Relaxed structures: Zn2SiO4

In Zn2SiO4, one Si atom in 4 was replaced by Ti, W or Re. All runs used one cell of 28 atoms, in which the atoms and the lattice relaxed.

Ti substituting for Si in Zn2SiO4 (I-42d), 1 in 4, relaxed in r2SCAN:
{"group": "P-4", "cell": {"a": 7.034, "c": 6.565}, "sites": [["O", "4h", 0.0162, 0.7876, 0.8427], ["O", "4h", 0.0169, 0.6931, 0.3839], ["O", "4h", 0.1941, 0.4818, 0.1072], ["O", "4h", 0.3085, 0.4834, 0.6395], ["Si", "1d", 0.5, 0.5, 0.5], ["Si", "2g", 0, 0.5, 0.2445], ["Ti", "1a", 0, 0, 0], ["Zn", "4h", 0.1552, 0.2529, 0.6134], ["Zn", "4h", 0.252, 0.646, 0.873]]}

Ti substituting for Si in Zn2SiO4 (I-42d), 1 in 4, relaxed in PBEsol:
{"group": "P-4", "cell": {"a": 7.036, "c": 6.551}, "sites": [["O", "4h", 0.0164, 0.7877, 0.8428], ["O", "4h", 0.0171, 0.6943, 0.3843], ["O", "4h", 0.1951, 0.4815, 0.1064], ["O", "4h", 0.3073, 0.4831, 0.64], ["Si", "1d", 0.5, 0.5, 0.5], ["Si", "2g", 0, 0.5, 0.2444], ["Ti", "1a", 0, 0, 0], ["Zn", "4h", 0.1551, 0.2529, 0.6137], ["Zn", "4h", 0.2516, 0.6469, 0.8728]]}

W substituting for Si in Zn2SiO4 (I-42d), 1 in 4, spin-polarized, relaxed in r2SCAN:
{"group": "P-4", "cell": {"a": 7.046, "c": 6.661}, "sites": [["O", "4h", 0.0187, 0.691, 0.3771], ["O", "4h", 0.022, 0.7892, 0.8209], ["O", "4h", 0.1924, 0.4785, 0.1003], ["O", "4h", 0.3094, 0.4824, 0.6381], ["Si", "1d", 0.5, 0.5, 0.5], ["Si", "2g", 0, 0.5, 0.238], ["W", "1a", 0, 0, 0], ["Zn", "4h", 0.1564, 0.253, 0.6007], ["Zn", "4h", 0.2525, 0.642, 0.8703]]}

W substituting for Si in Zn2SiO4 (I-42d), 1 in 4, spin-polarized, relaxed in PBEsol:
{"group": "P-4", "cell": {"a": 7.076, "c": 6.631}, "sites": [["O", "4h", 0.0182, 0.6921, 0.3779], ["O", "4h", 0.0211, 0.7935, 0.8238], ["O", "4h", 0.1921, 0.4788, 0.0981], ["O", "4h", 0.3084, 0.4832, 0.639], ["Si", "1d", 0.5, 0.5, 0.5], ["Si", "2g", 0, 0.5, 0.2381], ["W", "1a", 0, 0, 0], ["Zn", "4h", 0.159, 0.2532, 0.6001], ["Zn", "4h", 0.2545, 0.6445, 0.8709]]}

Re substituting for Si in Zn2SiO4 (I-42d), 1 in 4, spin-polarized, relaxed in r2SCAN:
{"group": "P-4", "cell": {"a": 7.053, "c": 6.629}, "sites": [["O", "4h", 0.0184, 0.691, 0.3788], ["O", "4h", 0.0217, 0.7885, 0.8217], ["O", "4h", 0.1924, 0.4791, 0.1015], ["O", "4h", 0.3095, 0.483, 0.6386], ["Re", "1a", 0, 0, 0], ["Si", "1d", 0.5, 0.5, 0.5], ["Si", "2g", 0, 0.5, 0.2393], ["Zn", "4h", 0.158, 0.2534, 0.6028], ["Zn", "4h", 0.2525, 0.644, 0.8712]]}

Re substituting for Si in Zn2SiO4 (I-42d), 1 in 4, spin-polarized, relaxed in PBEsol:
{"group": "P-4", "cell": {"a": 7.083, "c": 6.596}, "sites": [["O", "4h", 0.0182, 0.6926, 0.3801], ["O", "4h", 0.0209, 0.7891, 0.8283], ["O", "4h", 0.1927, 0.4789, 0.1011], ["O", "4h", 0.3085, 0.4822, 0.6394], ["Re", "1a", 0, 0, 0], ["Si", "1d", 0.5, 0.5, 0.5], ["Si", "2g", 0, 0.5, 0.2403], ["Zn", "4h", 0.1589, 0.2529, 0.6033], ["Zn", "4h", 0.2549, 0.6438, 0.872]]}
